Relaxed structures: C28H16N2

Hydrostatic pressure was applied to C28H16N2. The atoms and the lattice relaxed at each pressure.

C28H16N2 (C2/c), relaxed in rVV10 (our DFT code) (doubtful):
{"group": "C2/c", "cell": {"a": 10.878, "b": 23.904, "c": 7.124, "beta": 97.19}, "sites": [["C", "4e", 0, 0.1416, 0.75], ["C", "4e", 0, 0.201, 0.75], ["C", "4e", 0, 0.2521, 0.75], ["C", "4e", 0, 0.3113, 0.75], ["C", "4e", 0, 0.3999, 0.25], ["C", "4e", 0, 0.4309, 0.75], ["C", "4e", 0, 0.4591, 0.25], ["C", "4e", 0, 0.4898, 0.75], ["C", "8f", 0.0779, 0.0527, 0.8746], ["C", "8f", 0.0822, 0.1109, 0.8799], ["C", "8f", 0.0959, 0.3111, 0.1994], ["C", "8f", 0.1016, 0.3692, 0.2], ["C", "8f", 0.1078, 0.3409, 0.7114], ["C", "8f", 0.1081, 0.4011, 0.7126], ["C", "8f", 0.1786, 0.0994, 0.3611], ["C", "8f", 0.1789, 0.1589, 0.3632], ["C", "8f", 0.2164, 0.3123, 0.6708], ["C", "8f", 0.2175, 0.4296, 0.6749], ["H", "8f", 0.0952, 0.0765, 0.3843], ["H", "8f", 0.0966, 0.1822, 0.3895], ["H", "8f", 0.1389, 0.0285, 0.9777], ["H", "8f", 0.1458, 0.1326, 0.9857], ["H", "8f", 0.1722, 0.2868, 0.1546], ["H", "8f", 0.1826, 0.3909, 0.1613], ["H", "8f", 0.2145, 0.2667, 0.6655], ["H", "8f", 0.2173, 0.4752, 0.6763], ["N", "4e", 0, 0.0231, 0.75], ["N", "4e", 0, 0.2813, 0.25]]}

C28H16N2 (C2/c), relaxed in LDA (VASP):
{"group": "C2/c", "cell": {"a": 10.658, "b": 23.506, "c": 6.904, "beta": 97.89}, "sites": [["C", "4e", 0, 0.1391, 0.75], ["C", "4e", 0, 0.1989, 0.75], ["C", "4e", 0, 0.2507, 0.75], ["C", "4e", 0, 0.3104, 0.75], ["C", "4e", 0, 0.3985, 0.25], ["C", "4e", 0, 0.4308, 0.75], ["C", "4e", 0, 0.4581, 0.25], ["C", "4e", 0, 0.4901, 0.75], ["C", "8f", 0.079, 0.0494, 0.8791], ["C", "8f", 0.0836, 0.1082, 0.8843], ["C", "8f", 0.0967, 0.3088, 0.1979], ["C", "8f", 0.1029, 0.3676, 0.1994], ["C", "8f", 0.1085, 0.3402, 0.7095], ["C", "8f", 0.109, 0.4008, 0.7115], ["C", "8f", 0.1754, 0.0996, 0.3631], ["C", "8f", 0.176, 0.1596, 0.3663], ["C", "8f", 0.2177, 0.3113, 0.6672], ["C", "8f", 0.2192, 0.4296, 0.6734], ["H", "8f", 0.0896, 0.0759, 0.3848], ["H", "8f", 0.0915, 0.1838, 0.3926], ["H", "8f", 0.1414, 0.0247, 0.9884], ["H", "8f", 0.149, 0.1303, 0.9959], ["H", "8f", 0.1746, 0.284, 0.1507], ["H", "8f", 0.1863, 0.3897, 0.1606], ["H", "8f", 0.2147, 0.2647, 0.6604], ["H", "8f", 0.2182, 0.4763, 0.6757], ["N", "4e", 0, 0.02, 0.75], ["N", "4e", 0, 0.2792, 0.25]]}

C28H16N2 (C2/c), at 1.5 GPa, relaxed in vdW-DF3-opt2 (Quantum ESPRESSO):
{"group": "C2/c", "cell": {"a": 10.47, "b": 23.685, "c": 6.752, "beta": 99.37}, "sites": [["C", "4e", 0, 0.1403, 0.75], ["C", "4e", 0, 0.1999, 0.75], ["C", "4e", 0, 0.2515, 0.75], ["C", "4e", 0, 0.311, 0.75], ["C", "4e", 0, 0.3989, 0.25], ["C", "4e", 0, 0.431, 0.75], ["C", "4e", 0, 0.4583, 0.25], ["C", "4e", 0, 0.4902, 0.75], ["C", "8f", 0.0849, 0.051, 0.8806], ["C", "8f", 0.0894, 0.1096, 0.8862], ["C", "8f", 0.0985, 0.3098, 0.1975], ["C", "8f", 0.105, 0.3684, 0.2002], ["C", "8f", 0.1105, 0.3407, 0.7084], ["C", "8f", 0.1106, 0.4012, 0.7089], ["C", "8f", 0.1712, 0.1589, 0.3738], ["C", "8f", 0.1719, 0.099, 0.3747], ["C", "8f", 0.2214, 0.4301, 0.6646], ["C", "8f", 0.2216, 0.312, 0.6644], ["H", "8f", 0.0859, 0.1826, 0.4015], ["H", "8f", 0.086, 0.0755, 0.4009], ["H", "8f", 0.1518, 0.0264, 0.9903], ["H", "8f", 0.1587, 0.1319, 0.9982], ["H", "8f", 0.1771, 0.2854, 0.1486], ["H", "8f", 0.1893, 0.3907, 0.163], ["H", "8f", 0.2191, 0.2658, 0.6584], ["H", "8f", 0.2197, 0.4764, 0.6648], ["N", "4e", 0, 0.0213, 0.75], ["N", "4e", 0, 0.2799, 0.25]]}

C28H16N2 (C2/c), at 1.5 GPa, relaxed in HSE06+D3(BJ) (our DFT code):
{"group": "C2/c", "cell": {"a": 10.482, "b": 23.614, "c": 6.887, "beta": 99.03}, "sites": [["C", "4e", 0, 0.141, 0.75], ["C", "4e", 0, 0.2008, 0.75], ["C", "4e", 0, 0.2519, 0.75], ["C", "4e", 0, 0.3115, 0.75], ["C", "4e", 0, 0.3992, 0.25], ["C", "4e", 0, 0.4308, 0.75], ["C", "4e", 0, 0.4587, 0.25], ["C", "4e", 0, 0.4902, 0.75], ["C", "8f", 0.0826, 0.0521, 0.878], ["C", "8f", 0.087, 0.1106, 0.8841], ["C", "8f", 0.0977, 0.3105, 0.1994], ["C", "8f", 0.1041, 0.3688, 0.2012], ["C", "8f", 0.1097, 0.341, 0.7103], ["C", "8f", 0.1098, 0.4013, 0.7108], ["C", "8f", 0.1734, 0.1587, 0.3689], ["C", "8f", 0.1737, 0.099, 0.3688], ["C", "8f", 0.2206, 0.3123, 0.6679], ["C", "8f", 0.2206, 0.43, 0.6692], ["H", "8f", 0.0891, 0.0759, 0.395], ["H", "8f", 0.0894, 0.1821, 0.3967], ["H", "8f", 0.1477, 0.0278, 0.9842], ["H", "8f", 0.1544, 0.1324, 0.9935], ["H", "8f", 0.1755, 0.2863, 0.1535], ["H", "8f", 0.1872, 0.3907, 0.1643], ["H", "8f", 0.2182, 0.2667, 0.6624], ["H", "8f", 0.2194, 0.4758, 0.6695], ["N", "4e", 0, 0.0228, 0.75], ["N", "4e", 0, 0.281, 0.25]]}

C28H16N2 (C2/c), at 1.5 GPa, relaxed in LDA (CP2K):
{"group": "C2/c", "cell": {"a": 10.33, "b": 23.401, "c": 6.67, "beta": 99.65}, "sites": [["C", "4e", 0, 0.139, 0.75], ["C", "4e", 0, 0.1989, 0.75], ["C", "4e", 0, 0.2509, 0.75], ["C", "4e", 0, 0.3105, 0.75], ["C", "4e", 0, 0.3981, 0.25], ["C", "4e", 0, 0.431, 0.75], ["C", "4e", 0, 0.4577, 0.25], ["C", "4e", 0, 0.4904, 0.75], ["C", "8f", 0.085, 0.0491, 0.8828], ["C", "8f", 0.0899, 0.1081, 0.8882], ["C", "8f", 0.0991, 0.3086, 0.198], ["C", "8f", 0.1058, 0.3673, 0.2013], ["C", "8f", 0.111, 0.3403, 0.7083], ["C", "8f", 0.1112, 0.401, 0.709], ["C", "8f", 0.1693, 0.1592, 0.373], ["C", "8f", 0.1698, 0.0992, 0.3733], ["C", "8f", 0.2225, 0.43, 0.6655], ["C", "8f", 0.2225, 0.3115, 0.6641], ["H", "8f", 0.083, 0.0753, 0.3983], ["H", "8f", 0.0833, 0.1834, 0.4], ["H", "8f", 0.152, 0.0245, 0.9953], ["H", "8f", 0.1594, 0.1304, 0.003], ["H", "8f", 0.1785, 0.284, 0.1492], ["H", "8f", 0.1915, 0.3896, 0.1649], ["H", "8f", 0.2197, 0.2649, 0.6579], ["H", "8f", 0.2204, 0.4767, 0.6657], ["N", "4e", 0, 0.0194, 0.75], ["N", "4e", 0, 0.2786, 0.25]]}

C28H16N2 (C2/c), at 3 GPa, relaxed in rVV10 (our DFT code):
{"group": "C2/c", "cell": {"a": 10.308, "b": 23.603, "c": 6.707, "beta": 100.06}, "sites": [["C", "4e", 0, 0.1395, 0.75], ["C", "4e", 0, 0.1994, 0.75], ["C", "4e", 0, 0.2511, 0.75], ["C", "4e", 0, 0.3108, 0.75], ["C", "4e", 0, 0.3982, 0.25], ["C", "4e", 0, 0.4312, 0.75], ["C", "4e", 0, 0.4578, 0.25], ["C", "4e", 0, 0.4906, 0.75], ["C", "8f", 0.0876, 0.0498, 0.8815], ["C", "8f", 0.092, 0.1087, 0.8873], ["C", "8f", 0.0999, 0.3088, 0.1976], ["C", "8f", 0.1066, 0.3675, 0.2012], ["C", "8f", 0.1123, 0.4013, 0.7094], ["C", "8f", 0.1124, 0.3406, 0.7094], ["C", "8f", 0.1666, 0.1589, 0.3739], ["C", "8f", 0.1677, 0.0988, 0.376], ["C", "8f", 0.2241, 0.4304, 0.6637], ["C", "8f", 0.2252, 0.3118, 0.6653], ["H", "8f", 0.0809, 0.1825, 0.4018], ["H", "8f", 0.0818, 0.0753, 0.4029], ["H", "8f", 0.156, 0.0254, 0.991], ["H", "8f", 0.1625, 0.131, 0.9992], ["H", "8f", 0.1787, 0.2845, 0.1482], ["H", "8f", 0.1914, 0.3898, 0.1653], ["H", "8f", 0.2221, 0.4765, 0.663], ["H", "8f", 0.2228, 0.2658, 0.6591], ["N", "4e", 0, 0.02, 0.75], ["N", "4e", 0, 0.2787, 0.25]]}

C28H16N2 (C2/c), at 3 GPa, relaxed in vdW-DF3-opt2 (Quantum ESPRESSO):
{"group": "C2/c", "cell": {"a": 10.261, "b": 23.56, "c": 6.6, "beta": 100.43}, "sites": [["C", "4e", 0, 0.1394, 0.75], ["C", "4e", 0, 0.1992, 0.75], ["C", "4e", 0, 0.2511, 0.75], ["C", "4e", 0, 0.3107, 0.75], ["C", "4e", 0, 0.3983, 0.25], ["C", "4e", 0, 0.431, 0.75], ["C", "4e", 0, 0.4579, 0.25], ["C", "4e", 0, 0.4904, 0.75], ["C", "8f", 0.0886, 0.0497, 0.8835], ["C", "8f", 0.0932, 0.1086, 0.8892], ["C", "8f", 0.1, 0.309, 0.1966], ["C", "8f", 0.1069, 0.3677, 0.2008], ["C", "8f", 0.1122, 0.4012, 0.7079], ["C", "8f", 0.1124, 0.3405, 0.708], ["C", "8f", 0.1665, 0.1589, 0.377], ["C", "8f", 0.168, 0.0988, 0.3799], ["C", "8f", 0.2236, 0.4303, 0.6604], ["C", "8f", 0.2251, 0.3117, 0.6631], ["H", "8f", 0.0798, 0.1828, 0.4051], ["H", "8f", 0.0812, 0.0751, 0.4077], ["H", "8f", 0.1583, 0.0251, 0.9958], ["H", "8f", 0.1649, 0.1312, 0.0037], ["H", "8f", 0.1794, 0.2846, 0.1454], ["H", "8f", 0.1926, 0.3903, 0.1649], ["H", "8f", 0.2208, 0.4768, 0.6591], ["H", "8f", 0.2223, 0.2653, 0.6565], ["N", "4e", 0, 0.0199, 0.75], ["N", "4e", 0, 0.2789, 0.25]]}

C28H16N2 (C2/c), at 3 GPa, relaxed in HSE06+D3(BJ) (our DFT code):
{"group": "C2/c", "cell": {"a": 10.254, "b": 23.477, "c": 6.703, "beta": 100.09}, "sites": [["C", "4e", 0, 0.14, 0.75], ["C", "4e", 0, 0.2, 0.75], ["C", "4e", 0, 0.2513, 0.75], ["C", "4e", 0, 0.3112, 0.75], ["C", "4e", 0, 0.3985, 0.25], ["C", "4e", 0, 0.4309, 0.75], ["C", "4e", 0, 0.4582, 0.25], ["C", "4e", 0, 0.4905, 0.75], ["C", "8f", 0.0866, 0.0507, 0.8809], ["C", "8f", 0.0911, 0.1094, 0.8873], ["C", "8f", 0.0994, 0.3095, 0.1984], ["C", "8f", 0.1061, 0.368, 0.2015], ["C", "8f", 0.1116, 0.4013, 0.7094], ["C", "8f", 0.1117, 0.3408, 0.7096], ["C", "8f", 0.1682, 0.1588, 0.3729], ["C", "8f", 0.1692, 0.0988, 0.3748], ["C", "8f", 0.2234, 0.4303, 0.6645], ["C", "8f", 0.2244, 0.312, 0.666], ["H", "8f", 0.0827, 0.1823, 0.4013], ["H", "8f", 0.0835, 0.0754, 0.4026], ["H", "8f", 0.1548, 0.0263, 0.9898], ["H", "8f", 0.1612, 0.1315, 0.9994], ["H", "8f", 0.1781, 0.2852, 0.1502], ["H", "8f", 0.1908, 0.3902, 0.1655], ["H", "8f", 0.2212, 0.4763, 0.6637], ["H", "8f", 0.2219, 0.2661, 0.6601], ["N", "4e", 0, 0.0213, 0.75], ["N", "4e", 0, 0.2798, 0.25]]}

C28H16N2 (C2/c), at 3 GPa, relaxed in LDA (CP2K):
{"group": "C2/c", "cell": {"a": 10.133, "b": 23.298, "c": 6.52, "beta": 100.61}, "sites": [["C", "4e", 0, 0.1383, 0.75], ["C", "4e", 0, 0.1984, 0.75], ["C", "4e", 0, 0.2506, 0.75], ["C", "4e", 0, 0.3103, 0.75], ["C", "4e", 0, 0.3976, 0.25], ["C", "4e", 0, 0.4311, 0.75], ["C", "4e", 0, 0.4573, 0.25], ["C", "4e", 0, 0.4906, 0.75], ["C", "8f", 0.0886, 0.0483, 0.8854], ["C", "8f", 0.0935, 0.1074, 0.8907], ["C", "8f", 0.1006, 0.3078, 0.197], ["C", "8f", 0.1077, 0.3668, 0.2017], ["C", "8f", 0.1127, 0.4011, 0.7079], ["C", "8f", 0.1128, 0.3402, 0.7079], ["C", "8f", 0.1647, 0.1591, 0.3765], ["C", "8f", 0.1661, 0.0989, 0.3791], ["C", "8f", 0.2246, 0.4303, 0.6608], ["C", "8f", 0.2259, 0.3114, 0.6626], ["H", "8f", 0.0774, 0.1834, 0.404], ["H", "8f", 0.0785, 0.0748, 0.4059], ["H", "8f", 0.1584, 0.0236, 0.0002], ["H", "8f", 0.1656, 0.1299, 0.0078], ["H", "8f", 0.1806, 0.2833, 0.1457], ["H", "8f", 0.1949, 0.3892, 0.1666], ["H", "8f", 0.2213, 0.4772, 0.6595], ["H", "8f", 0.2229, 0.2647, 0.656], ["N", "4e", 0, 0.0185, 0.75], ["N", "4e", 0, 0.2777, 0.25]]}

C28H16N2 (C2/c), at 4.5 GPa, relaxed in rVV10 (VASP):
{"group": "C2/c", "cell": {"a": 10.141, "b": 23.487, "c": 6.571, "beta": 100.9}, "sites": [["C", "4e", 0, 0.1387, 0.75], ["C", "4e", 0, 0.1988, 0.75], ["C", "4e", 0, 0.2507, 0.75], ["C", "4e", 0, 0.3105, 0.75], ["C", "4e", 0, 0.3976, 0.25], ["C", "4e", 0, 0.4313, 0.75], ["C", "4e", 0, 0.4573, 0.25], ["C", "4e", 0, 0.4908, 0.75], ["C", "8f", 0.0906, 0.0487, 0.8842], ["C", "8f", 0.095, 0.1079, 0.8902], ["C", "8f", 0.1011, 0.3079, 0.1967], ["C", "8f", 0.1082, 0.3669, 0.2016], ["C", "8f", 0.1136, 0.4014, 0.7085], ["C", "8f", 0.114, 0.3404, 0.7093], ["C", "8f", 0.1627, 0.1589, 0.3768], ["C", "8f", 0.1646, 0.0985, 0.3807], ["C", "8f", 0.2258, 0.4307, 0.66], ["C", "8f", 0.228, 0.3116, 0.6641], ["H", "8f", 0.076, 0.1826, 0.4051], ["H", "8f", 0.078, 0.0748, 0.4089], ["H", "8f", 0.1612, 0.0242, 0.9961], ["H", "8f", 0.1674, 0.1304, 0.0041], ["H", "8f", 0.1805, 0.2837, 0.1453], ["H", "8f", 0.1942, 0.3894, 0.1669], ["H", "8f", 0.2228, 0.4769, 0.6582], ["H", "8f", 0.2254, 0.2655, 0.6572], ["N", "4e", 0, 0.0188, 0.75], ["N", "4e", 0, 0.2778, 0.25]]}

C28H16N2 (C2/c), at 4.5 GPa, relaxed in vdW-DF3-opt2 (Quantum ESPRESSO):
{"group": "C2/c", "cell": {"a": 10.119, "b": 23.454, "c": 6.482, "beta": 101.13}, "sites": [["C", "4e", 0, 0.1387, 0.75], ["C", "4e", 0, 0.1987, 0.75], ["C", "4e", 0, 0.2507, 0.75], ["C", "4e", 0, 0.3105, 0.75], ["C", "4e", 0, 0.3978, 0.25], ["C", "4e", 0, 0.4311, 0.75], ["C", "4e", 0, 0.4574, 0.25], ["C", "4e", 0, 0.4906, 0.75], ["C", "8f", 0.0911, 0.0488, 0.8858], ["C", "8f", 0.0957, 0.1079, 0.8916], ["C", "8f", 0.101, 0.3082, 0.1958], ["C", "8f", 0.1083, 0.3672, 0.2012], ["C", "8f", 0.1133, 0.4012, 0.7071], ["C", "8f", 0.1137, 0.3404, 0.7079], ["C", "8f", 0.1631, 0.1589, 0.379], ["C", "8f", 0.1652, 0.0986, 0.3835], ["C", "8f", 0.2251, 0.4306, 0.6573], ["C", "8f", 0.2276, 0.3115, 0.6622], ["H", "8f", 0.0755, 0.1829, 0.4075], ["H", "8f", 0.0778, 0.0746, 0.4124], ["H", "8f", 0.1627, 0.0241, 0.0002], ["H", "8f", 0.1691, 0.1308, 0.0079], ["H", "8f", 0.181, 0.2838, 0.1427], ["H", "8f", 0.195, 0.39, 0.1662], ["H", "8f", 0.2214, 0.4772, 0.6551], ["H", "8f", 0.2246, 0.265, 0.6552], ["N", "4e", 0, 0.019, 0.75], ["N", "4e", 0, 0.278, 0.25]]}

C28H16N2 (C2/c), at 4.5 GPa, relaxed in LDA (CP2K):
{"group": "C2/c", "cell": {"a": 10.003, "b": 23.207, "c": 6.406, "beta": 101.18}, "sites": [["C", "4e", 0, 0.1378, 0.75], ["C", "4e", 0, 0.198, 0.75], ["C", "4e", 0, 0.2503, 0.75], ["C", "4e", 0, 0.3103, 0.75], ["C", "4e", 0, 0.397, 0.25], ["C", "4e", 0, 0.4312, 0.75], ["C", "4e", 0, 0.4568, 0.25], ["C", "4e", 0, 0.4909, 0.75], ["C", "8f", 0.091, 0.0475, 0.8873], ["C", "8f", 0.0961, 0.1069, 0.8926], ["C", "8f", 0.1015, 0.3071, 0.1961], ["C", "8f", 0.1091, 0.3663, 0.2024], ["C", "8f", 0.1137, 0.4013, 0.707], ["C", "8f", 0.1141, 0.3402, 0.7078], ["C", "8f", 0.1615, 0.1589, 0.3785], ["C", "8f", 0.1635, 0.0985, 0.3828], ["C", "8f", 0.2259, 0.4307, 0.6575], ["C", "8f", 0.2283, 0.3114, 0.6619], ["H", "8f", 0.0732, 0.1834, 0.4059], ["H", "8f", 0.0753, 0.0742, 0.4104], ["H", "8f", 0.1624, 0.0228, 0.0044], ["H", "8f", 0.1697, 0.1297, 0.0114], ["H", "8f", 0.1821, 0.2826, 0.1431], ["H", "8f", 0.1974, 0.3889, 0.1687], ["H", "8f", 0.2217, 0.4777, 0.655], ["H", "8f", 0.2253, 0.2645, 0.655], ["N", "4e", 0, 0.0177, 0.75], ["N", "4e", 0, 0.2769, 0.25]]}

C28H16N2 (C2/c), at 6 GPa, relaxed in LDA (VASP):
{"group": "C2/c", "cell": {"a": 9.889, "b": 23.134, "c": 6.292, "beta": 101.8}, "sites": [["C", "4e", 0, 0.137, 0.75], ["C", "4e", 0, 0.1974, 0.75], ["C", "4e", 0, 0.2499, 0.75], ["C", "4e", 0, 0.31, 0.75], ["C", "4e", 0, 0.3964, 0.25], ["C", "4e", 0, 0.4313, 0.75], ["C", "4e", 0, 0.4565, 0.25], ["C", "4e", 0, 0.4911, 0.75], ["C", "8f", 0.0934, 0.0464, 0.8896], ["C", "8f", 0.0985, 0.106, 0.8951], ["C", "8f", 0.1022, 0.3063, 0.1946], ["C", "8f", 0.1103, 0.3657, 0.2021], ["C", "8f", 0.1148, 0.4013, 0.7067], ["C", "8f", 0.1155, 0.3401, 0.7076], ["C", "8f", 0.1583, 0.1588, 0.3807], ["C", "8f", 0.161, 0.0982, 0.3862], ["C", "8f", 0.2271, 0.431, 0.6546], ["C", "8f", 0.2307, 0.3112, 0.6607], ["H", "8f", 0.0689, 0.1835, 0.4087], ["H", "8f", 0.072, 0.0735, 0.4145], ["H", "8f", 0.1667, 0.0214, 0.0093], ["H", "8f", 0.1742, 0.1292, 0.0157], ["H", "8f", 0.1832, 0.2817, 0.1387], ["H", "8f", 0.1997, 0.3887, 0.169], ["H", "8f", 0.222, 0.4783, 0.6515], ["H", "8f", 0.2273, 0.264, 0.6524], ["N", "4e", 0, 0.0168, 0.75], ["N", "4e", 0, 0.2762, 0.25]]}

C28H16N2 (C2/c), at 6 GPa, relaxed in vdW-DF3-opt2 (Quantum ESPRESSO):
{"group": "C2/c", "cell": {"a": 10.007, "b": 23.363, "c": 6.384, "beta": 101.62}, "sites": [["C", "4e", 0, 0.1381, 0.75], ["C", "4e", 0, 0.1983, 0.75], ["C", "4e", 0, 0.2505, 0.75], ["C", "4e", 0, 0.3104, 0.75], ["C", "4e", 0, 0.3973, 0.25], ["C", "4e", 0, 0.4312, 0.75], ["C", "4e", 0, 0.4571, 0.25], ["C", "4e", 0, 0.4908, 0.75], ["C", "8f", 0.0931, 0.048, 0.8875], ["C", "8f", 0.0977, 0.1073, 0.8934], ["C", "8f", 0.1019, 0.3076, 0.1952], ["C", "8f", 0.1095, 0.3667, 0.2016], ["C", "8f", 0.1143, 0.4013, 0.7068], ["C", "8f", 0.1148, 0.3403, 0.7079], ["C", "8f", 0.1602, 0.1588, 0.3803], ["C", "8f", 0.1629, 0.0984, 0.3863], ["C", "8f", 0.2262, 0.4308, 0.6549], ["C", "8f", 0.2296, 0.3114, 0.6618], ["H", "8f", 0.072, 0.1829, 0.409], ["H", "8f", 0.0752, 0.0742, 0.4159], ["H", "8f", 0.1662, 0.0232, 0.0036], ["H", "8f", 0.1725, 0.1304, 0.0111], ["H", "8f", 0.1823, 0.2832, 0.1406], ["H", "8f", 0.1971, 0.3897, 0.1677], ["H", "8f", 0.2216, 0.4776, 0.6518], ["H", "8f", 0.2264, 0.2647, 0.6541], ["N", "4e", 0, 0.0181, 0.75], ["N", "4e", 0, 0.2773, 0.25]]}

C28H16N2 (C2/c), at 6 GPa, relaxed in HSE06+D3(BJ) (our DFT code):
{"group": "C2/c", "cell": {"a": 9.981, "b": 23.272, "c": 6.456, "beta": 101.28}, "sites": [["C", "4e", 0, 0.1385, 0.75], ["C", "4e", 0, 0.1989, 0.75], ["C", "4e", 0, 0.2506, 0.75], ["C", "4e", 0, 0.3108, 0.75], ["C", "4e", 0, 0.3974, 0.25], ["C", "4e", 0, 0.4311, 0.75], ["C", "4e", 0, 0.4574, 0.25], ["C", "4e", 0, 0.4909, 0.75], ["C", "8f", 0.0917, 0.0488, 0.8848], ["C", "8f", 0.0961, 0.1079, 0.8915], ["C", "8f", 0.1015, 0.308, 0.197], ["C", "8f", 0.1089, 0.3669, 0.2023], ["C", "8f", 0.1139, 0.4014, 0.7081], ["C", "8f", 0.1144, 0.3405, 0.709], ["C", "8f", 0.1614, 0.1588, 0.3776], ["C", "8f", 0.1637, 0.0983, 0.3824], ["C", "8f", 0.2264, 0.4308, 0.6583], ["C", "8f", 0.2293, 0.3116, 0.664], ["H", "8f", 0.0742, 0.1825, 0.4065], ["H", "8f", 0.0769, 0.0746, 0.4122], ["H", "8f", 0.1635, 0.0242, 0.9975], ["H", "8f", 0.1696, 0.1304, 0.0071], ["H", "8f", 0.1814, 0.2838, 0.1454], ["H", "8f", 0.1956, 0.3895, 0.1682], ["H", "8f", 0.2225, 0.4771, 0.6559], ["H", "8f", 0.2265, 0.2654, 0.6572], ["N", "4e", 0, 0.0192, 0.75], ["N", "4e", 0, 0.2781, 0.25]]}
